Relaxed structures: HgSTe4

Hydrostatic pressure was applied to HgSTe4. The atoms and the lattice relaxed at each pressure.

HgSTe4 (Pmmn), at 1.5 GPa, relaxed in r2SCAN:
{"group": "Pmmn", "origin": 2, "cell": {"a": 5.991, "b": 6.142, "c": 9.277}, "sites": [["Hg", "2a", 0.25, 0.25, 0.671], ["S", "2b", 0.25, 0.75, 0.6132], ["Te", "2a", 0.25, 0.25, 0.3546], ["Te", "2b", 0.25, 0.75, 0.3533], ["Te", "4e", 0.25, 0.5023, 0.9731]]}

HgSTe4 (Pmmn), at 1.5 GPa, relaxed in PBEsol:
{"group": "Pmmn", "origin": 2, "cell": {"a": 5.951, "b": 6.061, "c": 8.941}, "sites": [["Hg", "2a", 0.25, 0.25, 0.6719], ["S", "2b", 0.25, 0.75, 0.6215], ["Te", "2a", 0.25, 0.25, 0.3493], ["Te", "2b", 0.25, 0.75, 0.3478], ["Te", "4e", 0.25, 0.5025, 0.9775]]}

HgSTe4 (Pmmn), at 3 GPa, relaxed in r2SCAN:
{"group": "Pmmn", "origin": 2, "cell": {"a": 5.95, "b": 6.101, "c": 9.131}, "sites": [["Hg", "2a", 0.25, 0.25, 0.6706], ["S", "2b", 0.25, 0.75, 0.6148], ["Te", "2a", 0.25, 0.25, 0.3526], ["Te", "2b", 0.25, 0.75, 0.3504], ["Te", "4e", 0.25, 0.5023, 0.9734]]}

HgSTe4 (Pmmn), at 3 GPa, relaxed in PBEsol:
{"group": "Pmmn", "origin": 2, "cell": {"a": 5.915, "b": 6.021, "c": 8.825}, "sites": [["Hg", "2a", 0.25, 0.25, 0.6716], ["S", "2b", 0.25, 0.75, 0.6235], ["Te", "2a", 0.25, 0.25, 0.3479], ["Te", "2b", 0.25, 0.75, 0.3455], ["Te", "4e", 0.25, 0.5028, 0.9779]]}

HgSTe4 (Pmmn), at 6 GPa, relaxed in r2SCAN:
{"group": "Pmmn", "origin": 2, "cell": {"a": 5.881, "b": 6.029, "c": 8.91}, "sites": [["Hg", "2a", 0.25, 0.25, 0.67], ["S", "2b", 0.25, 0.75, 0.6173], ["Te", "2a", 0.25, 0.25, 0.3496], ["Te", "2b", 0.25, 0.75, 0.346], ["Te", "4e", 0.25, 0.5026, 0.9737]]}

HgSTe4 (Pmmn), at 6 GPa, relaxed in PBEsol:
{"group": "Pmmn", "origin": 2, "cell": {"a": 5.843, "b": 5.955, "c": 8.651}, "sites": [["Hg", "2a", 0.25, 0.25, 0.6703], ["S", "2b", 0.25, 0.75, 0.6267], ["Te", "2a", 0.25, 0.25, 0.3448], ["Te", "2b", 0.25, 0.75, 0.3422], ["Te", "4e", 0.25, 0.503, 0.9778]]}
